Crystal record: Rb2AlF6 (P-3m1)

This crystal was modelled from K2AlF6 (P-3m1) by replacing K by Rb.

Method
We optimised the atoms and lattice with plane-wave PBEsol in our DFT code, keeping the symmetry. For comparison we relaxed it with the hybrid HSE06 (our DFT code), the machine-learned potential SevenNet-l3i5 and r2SCAN (VASP).

Computing times, on virtual CPUs of a shared AMD EPYC server
Method | k-points | One run
PBEsol (our DFT code) | 7×7×7 | 20 s on 1 CPU
r2SCAN (VASP) | 7×7×7 | not given
HSE06 (our DFT code) | 7×7×7 | 33 s on 6 CPUs
SevenNet-l3i5 | n/a | under 1 s on 1 CPU
One run is the wall time to compute the 9-atom cell from scratch, at fixed geometry with those k-points, plus any analysis of its bands, orbitals and charges, which differs between methods.

HSE06 tends to make a metal's bands too wide and its moments too large, so a GGA is often nearer to measurement. The density of states is a broadened average over interpolated bands, and can be 20% or more from the value at the Fermi level itself.

Properties
Property | PBEsol | HSE06 | SevenNet-l3i5 | r2SCAN
Formation energy (eV/atom) | −2.844 | −2.808 | −2.922 | −3.091
Volume per atom (Å³) | 15.53 | 16.23 | 16.68 | 15.33
Bulk modulus (GPa) | 26 | n/a | 24 | 32
Density of states at E_F (states/eV per atom) | 1.61 | 1.12 | n/a | 1.62
Shear modulus (GPa) | 11 | n/a | 10 | 14
Debye temperature from elasticity (K) | 232 | n/a | 225 | 262
Highest phonon at Γ (cm⁻¹) | 554 | 558 | 488 | 579

It has no band gap in PBEsol, and the states at the Fermi level are mainly F p. It has none in HSE06 either. LDA in the program VASP disagrees on the volume per atom, giving 13.98 Å³.

Stability
At 0 K, PBEsol finds no imaginary vibration at the zone centre, though HSE06 finds it unstable, with imaginary vibration at the zone centre (down to 242i cm⁻¹).

Structure
Trigonal, P-3m1 (No. 164), with a = 5.815 Å, c = 4.773 Å
F 6i (0.2969, 0.1484, 0.213)
Al 1a (0, 0, 0)
Rb 2d (1/3, 2/3, 0.301)